Relaxed structures: KNbO3

In KNbO3, one Nb atom in 7 was replaced by Mo or Ta. All runs used one cell of 35 atoms, in which the atoms and the lattice relaxed.

Mo substituting for Nb in KNbO3 (R3m), 1 in 7, relaxed in PBE (VASP):
35
Lattice="0.1497 0.0867 -7.0254 8.6059 -1.5413 2.1794 -5.9365 -6.6819 2.5452" pbc="T T T"
O 1.485 -0.736 -5.789
O 4.36 -0.719 -5.804
Nb 3.07 -1.484 -4.729
Mo -5.69 -6.542 -4.485
K 2.944 -4.807 -3.48
O 5.745 -4.828 -3.474
O 4.331 -2.374 -3.482
O 7.203 -2.352 -3.512
K -2.843 -4.893 -3.37
O -1.453 -2.453 -3.353
O 1.406 -2.42 -3.369
O -0.029 -4.892 -3.345
Nb 5.907 -3.107 -2.438
Nb 0.109 -3.197 -2.31
K 2.949 -1.561 -1.179
O 5.74 -1.57 -1.169
O 2.773 -6.575 -1.063
K -0.02 -6.533 -1.059
O 4.217 -4.095 -1.08
O -1.535 -4.13 -0.976
O 1.366 -4.095 -1.041
O -0.042 -1.615 -1.019
K -5.815 -6.613 -0.936
O -3.009 -6.609 -0.914
Nb 2.913 -4.826 -0.01
Nb -2.833 -4.882 0.074
K 5.757 -3.171 1.115
O 2.775 -3.285 1.25
O 4.196 -5.736 1.268
K -0.017 -3.266 1.251
O -1.594 -5.802 1.378
O 1.267 -5.804 1.356
O -4.585 -5.901 1.516
Nb -0.052 -6.539 2.414
O 1.239 -7.451 3.706
